Computed properties of In4AlP3SbAs (Cm)

This crystal was derived from In4AlP3As2 (Imm2; itself made from InP by substitution) by replacing 50% of the As by Sb in an ordered pattern.

How was it computed?
VASP relaxed the cell in HSE06, with PBE PAW potentials (Al, P, As, In_d, Sb_GW), a 450 eV cutoff, Gaussian smearing of 0.02 eV, 25% exact exchange screened at 0.2 1/Å, and energies, forces and stresses corrected to twice the k-points along each axis by r2SCAN's change. That geometry also served for G0W0@HSE06 (VASP).

Computing times, on virtual CPUs of a shared AMD EPYC server
Method | k-points | One run
HSE06 (VASP) | 4×4×4 | not given
r2SCAN (VASP) | 7×7×7 | not given
TASK (GPAW) | 7×7×7 | 19 min on 8 CPUs
G0W0@HSE06 (VASP) | 3×3×3 | not given
evGW@r2SCAN (VASP) | 3×3×3 | not given
One run is the wall time to compute the 10-atom cell from scratch, at fixed geometry with those k-points, plus any analysis of its bands, orbitals and charges, which differs between methods. Semilocal runs correct the energies, forces and stresses of HSE06 (VASP) for a coarse k-mesh, and a single run's time leaves them out.

The G0W0@HSE06 gap is rough, as its basis and k-mesh aren't fully converged. Spin-orbit coupling is left out of the properties listed below, though the crystal holds Sb. The formation energy's elemental references include orthorhombic P. The HSE06 k-mesh is coarse, which can put its gap about 0.05 eV off.

Where are the atoms?
data_In4AlP3SbAs
_symmetry_space_group_name_H-M 'Cm'
_symmetry_Int_Tables_number 8
_cell_length_a 21.996
_cell_length_b 4.214
_cell_length_c 5.982
_cell_angle_alpha 90
_cell_angle_beta 105.56
_cell_angle_gamma 90
loop_
_atom_site_label
_atom_site_fract_x
_atom_site_fract_y
_atom_site_fract_z
Al1 0.0066 0 0.0184
P1 0.2971 0 0.052
P2 0.5035 0 0.2235
P3 0.6969 0 0.455
Sb1 0.9044 0 0.6632
As1 0.0984 0 0.8599
In1 0.5962 0 0.5938
In2 0.2011 0 0.2152
In3 0.793 0 0.8049
In4 0.4028 0 0.3641

What does the calculation predict?
Property | Method and value
Band gap (eV) | HSE06 gives 0.82, G0W0@HSE06 gives 1.06
Formation energy (eV/atom) | HSE06 gives −0.337
Volume per atom (Å³) | HSE06 gives 26.71

In HSE06 the gap is nearly direct; the valence edge is mainly Sb p; the conduction edge is mainly In s and P s. evGW@r2SCAN tends to overestimate gaps. The self-consistent evGW@r2SCAN in the program VASP gives a band gap of 1.04 eV. Local-orbital LDA in the program SIESTA disagrees on the band gap, giving 0.00 eV. PBEsol in the program VASP disagrees on the band gap, giving 0.09 eV. The tight-binding model GFN1-xTB has no result, as it failed a test of convergence.

What is known of its stability?
At 0 K, the machine-learned potential MACE-MPA-0 finds no imaginary vibration in a supercell of 80 atoms. Its HSE06 energy of mixing from In4AlP3As2 and In4AlP3Sb2 in the Imm2 structure is +3 meV/atom.